Relaxed structures: Sr2ZrPbO6

In Sr2ZrPbO6, one Zr atom in 4 was replaced by La, Ta or Bi. All runs used one cell of 40 atoms, in which the atoms and the lattice relaxed.

Sr2ZrPbO6 (P21/c), relaxed in r2SCANh:
{"group": "P2_1/c", "cell": {"a": 5.812, "b": 5.889, "c": 10.093, "beta": 125.15}, "sites": [["O", "4e", 0.1716, 0.2062, 0.4579], ["O", "4e", 0.2505, 0.7149, 0.4558], ["O", "4e", 0.3359, 0.024, 0.2542], ["Pb", "2a", 0, 0, 0], ["Sr", "4e", 0.2408, 0.0377, 0.7495], ["Zr", "2d", 0.5, 0, 0.5]]}

Sr2ZrPbO6 (P21/c), relaxed in HSE06:
{"group": "P2_1/c", "cell": {"a": 5.808, "b": 5.89, "c": 10.091, "beta": 125.13}, "sites": [["O", "4e", 0.1718, 0.2064, 0.4579], ["O", "4e", 0.2503, 0.7151, 0.4557], ["O", "4e", 0.3359, 0.0246, 0.2543], ["Pb", "2a", 0, 0, 0], ["Sr", "4e", 0.2407, 0.0376, 0.7495], ["Zr", "2d", 0.5, 0, 0.5]]}

La substituting for Zr in Sr2ZrPbO6 (P21/c), 1 in 4, spin-polarized, relaxed in r2SCAN:
{"group": "P-1", "cell": {"a": 8.381, "b": 8.403, "c": 10.225, "alpha": 113.69, "beta": 113.77, "gamma": 91.09}, "sites": [["La", "1h", 0.5, 0.5, 0.5], ["O", "2i", 0.0334, 0.8126, 0.0516], ["O", "2i", 0.0624, 0.6, 0.7552], ["O", "2i", 0.0676, 0.7788, 0.5418], ["O", "2i", 0.1497, 0.1713, 0.7457], ["O", "2i", 0.2248, 0.0304, 0.4625], ["O", "2i", 0.2297, 0.5218, 0.0375], ["O", "2i", 0.2623, 0.9651, 0.9466], ["O", "2i", 0.2654, 0.4803, 0.5612], ["O", "2i", 0.3349, 0.2922, 0.2349], ["O", "2i", 0.4212, 0.7352, 0.4439], ["O", "2i", 0.4264, 0.9008, 0.2416], ["O", "2i", 0.473, 0.6883, 0.959], ["Pb", "1f", 0.5, 0, 0.5], ["Pb", "1g", 0, 0.5, 0.5], ["Pb", "2i", 0.2491, 0.2456, 0.9979], ["Sr", "2i", 0.0913, 0.1334, 0.248], ["Sr", "2i", 0.1009, 0.6514, 0.2413], ["Sr", "2i", 0.39, 0.8562, 0.7532], ["Sr", "2i", 0.4011, 0.3553, 0.7594], ["Zr", "1b", 0, 0, 0.5], ["Zr", "2i", 0.2482, 0.7495, 0.9988]]}

La substituting for Zr in Sr2ZrPbO6 (P21/c), 1 in 4, spin-polarized, relaxed in PBEsol:
{"group": "P-1", "cell": {"a": 8.348, "b": 8.372, "c": 10.175, "alpha": 113.81, "beta": 113.54, "gamma": 91.25}, "sites": [["La", "1h", 0.5, 0.5, 0.5], ["O", "2i", 0.0142, 0.2288, 0.0431], ["O", "2i", 0.0248, 0.7367, 0.4556], ["O", "2i", 0.0948, 0.0707, 0.7451], ["O", "2i", 0.1826, 0.4814, 0.9456], ["O", "2i", 0.1963, 0.6563, 0.7565], ["O", "2i", 0.2046, 0.4182, 0.437], ["O", "2i", 0.2626, 0.0692, 0.5393], ["O", "2i", 0.3106, 0.0163, 0.0396], ["O", "2i", 0.3117, 0.8401, 0.241], ["O", "2i", 0.401, 0.4473, 0.2363], ["O", "2i", 0.4788, 0.791, 0.5588], ["O", "2i", 0.481, 0.2606, 0.9457], ["Pb", "1f", 0.5, 0, 0.5], ["Pb", "1g", 0, 0.5, 0.5], ["Pb", "2i", 0.249, 0.2522, 0.9983], ["Sr", "2i", 0.137, 0.6014, 0.2469], ["Sr", "2i", 0.1438, 0.0959, 0.2415], ["Sr", "2i", 0.3408, 0.3853, 0.7513], ["Sr", "2i", 0.3587, 0.9112, 0.7582], ["Zr", "1b", 0, 0, 0.5], ["Zr", "2i", 0.2508, 0.7498, 0.9988]]}

La substituting for Zr in Sr2ZrPbO6 (P21/c), 1 in 4, spin-polarized, relaxed in r2SCANh:
{"group": "P-1", "cell": {"a": 8.353, "b": 8.376, "c": 10.195, "alpha": 113.71, "beta": 113.8, "gamma": 91.01}, "sites": [["La", "1h", 0.5, 0.5, 0.5], ["O", "2i", 0.0325, 0.8117, 0.0511], ["O", "2i", 0.0632, 0.5999, 0.7545], ["O", "2i", 0.0667, 0.7777, 0.5409], ["O", "2i", 0.1496, 0.1703, 0.746], ["O", "2i", 0.2258, 0.0301, 0.4631], ["O", "2i", 0.23, 0.521, 0.0366], ["O", "2i", 0.2619, 0.9656, 0.9472], ["O", "2i", 0.2648, 0.4803, 0.5605], ["O", "2i", 0.3352, 0.2934, 0.2342], ["O", "2i", 0.4222, 0.7359, 0.4447], ["O", "2i", 0.4254, 0.9012, 0.2427], ["O", "2i", 0.4742, 0.6898, 0.9605], ["Pb", "1f", 0.5, 0, 0.5], ["Pb", "1g", 0, 0.5, 0.5], ["Pb", "2i", 0.2489, 0.2453, 0.9976], ["Sr", "2i", 0.0924, 0.1332, 0.2479], ["Sr", "2i", 0.101, 0.6506, 0.2409], ["Sr", "2i", 0.3898, 0.8571, 0.7536], ["Sr", "2i", 0.4007, 0.3561, 0.7601], ["Zr", "1b", 0, 0, 0.5], ["Zr", "2i", 0.2477, 0.7495, 0.9985]]}

La substituting for Zr in Sr2ZrPbO6 (P21/c), 1 in 4, spin-polarized, relaxed in HSE06:
{"group": "P-1", "cell": {"a": 8.352, "b": 8.375, "c": 10.193, "alpha": 113.66, "beta": 113.82, "gamma": 91.04}, "sites": [["La", "1h", 0.5, 0.5, 0.5], ["O", "2i", 0.0328, 0.8116, 0.0514], ["O", "2i", 0.0632, 0.5999, 0.7545], ["O", "2i", 0.0664, 0.7779, 0.5411], ["O", "2i", 0.1492, 0.1706, 0.7461], ["O", "2i", 0.2257, 0.0299, 0.4631], ["O", "2i", 0.2301, 0.5209, 0.0364], ["O", "2i", 0.2615, 0.9654, 0.9471], ["O", "2i", 0.2648, 0.4808, 0.5601], ["O", "2i", 0.3356, 0.2936, 0.2341], ["O", "2i", 0.4228, 0.736, 0.4452], ["O", "2i", 0.426, 0.9008, 0.2428], ["O", "2i", 0.4744, 0.6902, 0.961], ["Pb", "1f", 0.5, 0, 0.5], ["Pb", "1g", 0, 0.5, 0.5], ["Pb", "2i", 0.2488, 0.2453, 0.9977], ["Sr", "2i", 0.0924, 0.1329, 0.2476], ["Sr", "2i", 0.101, 0.6505, 0.2408], ["Sr", "2i", 0.3896, 0.8576, 0.7541], ["Sr", "2i", 0.4002, 0.3562, 0.7603], ["Zr", "1b", 0, 0, 0.5], ["Zr", "2i", 0.2477, 0.7493, 0.9986]]}

Ta substituting for Zr in Sr2ZrPbO6 (P21/c), 1 in 4, relaxed in r2SCAN:
{"group": "P-1", "cell": {"a": 8.314, "b": 8.319, "c": 10.138, "alpha": 113.74, "beta": 113.8, "gamma": 90.96}, "sites": [["O", "2i", 0.0244, 0.7331, 0.459], ["O", "2i", 0.0251, 0.2415, 0.0585], ["O", "2i", 0.0899, 0.0703, 0.7468], ["O", "2i", 0.1774, 0.6534, 0.7503], ["O", "2i", 0.1898, 0.4804, 0.9554], ["O", "2i", 0.246, 0.4368, 0.4622], ["O", "2i", 0.2633, 0.0692, 0.5498], ["O", "2i", 0.3028, 0.8369, 0.2329], ["O", "2i", 0.3114, 0.0178, 0.043], ["O", "2i", 0.4082, 0.4425, 0.2656], ["O", "2i", 0.4804, 0.7516, 0.552], ["O", "2i", 0.4854, 0.2701, 0.9615], ["Pb", "1f", 0.5, 0, 0.5], ["Pb", "1g", 0, 0.5, 0.5], ["Pb", "2i", 0.249, 0.2506, 0.002], ["Sr", "2i", 0.1391, 0.6018, 0.2512], ["Sr", "2i", 0.1539, 0.1118, 0.2551], ["Sr", "2i", 0.3514, 0.3915, 0.7524], ["Sr", "2i", 0.3576, 0.9017, 0.7516], ["Ta", "1h", 0.5, 0.5, 0.5], ["Zr", "1b", 0, 0, 0.5], ["Zr", "2i", 0.2472, 0.7493, 0.9991]]}

Ta substituting for Zr in Sr2ZrPbO6 (P21/c), 1 in 4, relaxed in HSE06:
{"group": "P-1", "cell": {"a": 8.287, "b": 8.294, "c": 10.112, "alpha": 113.75, "beta": 113.78, "gamma": 90.94}, "sites": [["O", "2i", 0.0246, 0.7328, 0.4601], ["O", "2i", 0.0256, 0.242, 0.0577], ["O", "2i", 0.0908, 0.0715, 0.7473], ["O", "2i", 0.1755, 0.652, 0.7492], ["O", "2i", 0.1912, 0.48, 0.9559], ["O", "2i", 0.2458, 0.4375, 0.463], ["O", "2i", 0.263, 0.0686, 0.5491], ["O", "2i", 0.303, 0.837, 0.2323], ["O", "2i", 0.3097, 0.0176, 0.0415], ["O", "2i", 0.4073, 0.4413, 0.2649], ["O", "2i", 0.4805, 0.7515, 0.5517], ["O", "2i", 0.4855, 0.2698, 0.9631], ["Pb", "1f", 0.5, 0, 0.5], ["Pb", "1g", 0, 0.5, 0.5], ["Pb", "2i", 0.2489, 0.2505, 0.0017], ["Sr", "2i", 0.1386, 0.6024, 0.2509], ["Sr", "2i", 0.1531, 0.1122, 0.255], ["Sr", "2i", 0.3521, 0.391, 0.7525], ["Sr", "2i", 0.3579, 0.9007, 0.7519], ["Ta", "1h", 0.5, 0.5, 0.5], ["Zr", "1b", 0, 0, 0.5], ["Zr", "2i", 0.2469, 0.7492, 0.9989]]}

Bi substituting for Zr in Sr2ZrPbO6 (P21/c), 1 in 4, spin-polarized, relaxed in r2SCAN:
{"group": "P-1", "cell": {"a": 8.342, "b": 8.35, "c": 10.166, "alpha": 113.72, "beta": 113.8, "gamma": 90.97}, "sites": [["Bi", "1h", 0.5, 0.5, 0.5], ["O", "2i", 0.0158, 0.231, 0.0435], ["O", "2i", 0.0205, 0.7345, 0.4559], ["O", "2i", 0.094, 0.0709, 0.7453], ["O", "2i", 0.1866, 0.6555, 0.7554], ["O", "2i", 0.1867, 0.4819, 0.9531], ["O", "2i", 0.2198, 0.4259, 0.4462], ["O", "2i", 0.2654, 0.064, 0.5407], ["O", "2i", 0.3101, 0.0163, 0.0404], ["O", "2i", 0.3175, 0.842, 0.2438], ["O", "2i", 0.4051, 0.4412, 0.2471], ["O", "2i", 0.4795, 0.7782, 0.5541], ["O", "2i", 0.4815, 0.2641, 0.9518], ["Pb", "1f", 0.5, 0, 0.5], ["Pb", "1g", 0, 0.5, 0.5], ["Pb", "2i", 0.2488, 0.2504, 0.9988], ["Sr", "2i", 0.1384, 0.6022, 0.2492], ["Sr", "2i", 0.1465, 0.1024, 0.2452], ["Sr", "2i", 0.3446, 0.3859, 0.7495], ["Sr", "2i", 0.3591, 0.9052, 0.7557], ["Zr", "1b", 0, 0, 0.5], ["Zr", "2i", 0.2506, 0.7491, 0.9994]]}

Bi substituting for Zr in Sr2ZrPbO6 (P21/c), 1 in 4, spin-polarized, relaxed in PBEsol:
{"group": "P-1", "cell": {"a": 8.315, "b": 8.325, "c": 10.125, "alpha": 113.66, "beta": 113.73, "gamma": 91.15}, "sites": [["Bi", "1h", 0.5, 0.5, 0.5], ["O", "2i", 0.0161, 0.2306, 0.0458], ["O", "2i", 0.0191, 0.7338, 0.4529], ["O", "2i", 0.0929, 0.0677, 0.7446], ["O", "2i", 0.1847, 0.4818, 0.9517], ["O", "2i", 0.1903, 0.6566, 0.7562], ["O", "2i", 0.2189, 0.4237, 0.443], ["O", "2i", 0.2658, 0.0655, 0.5429], ["O", "2i", 0.3125, 0.0166, 0.042], ["O", "2i", 0.3135, 0.8414, 0.2429], ["O", "2i", 0.4063, 0.4469, 0.2481], ["O", "2i", 0.4805, 0.7788, 0.5577], ["O", "2i", 0.4811, 0.2642, 0.9494], ["Pb", "1f", 0.5, 0, 0.5], ["Pb", "1g", 0, 0.5, 0.5], ["Pb", "2i", 0.249, 0.2507, 0.9993], ["Sr", "2i", 0.1384, 0.6008, 0.2488], ["Sr", "2i", 0.1479, 0.101, 0.2448], ["Sr", "2i", 0.3419, 0.3859, 0.7495], ["Sr", "2i", 0.3582, 0.9075, 0.7563], ["Zr", "1b", 0, 0, 0.5], ["Zr", "2i", 0.2507, 0.7493, 0.9993]]}
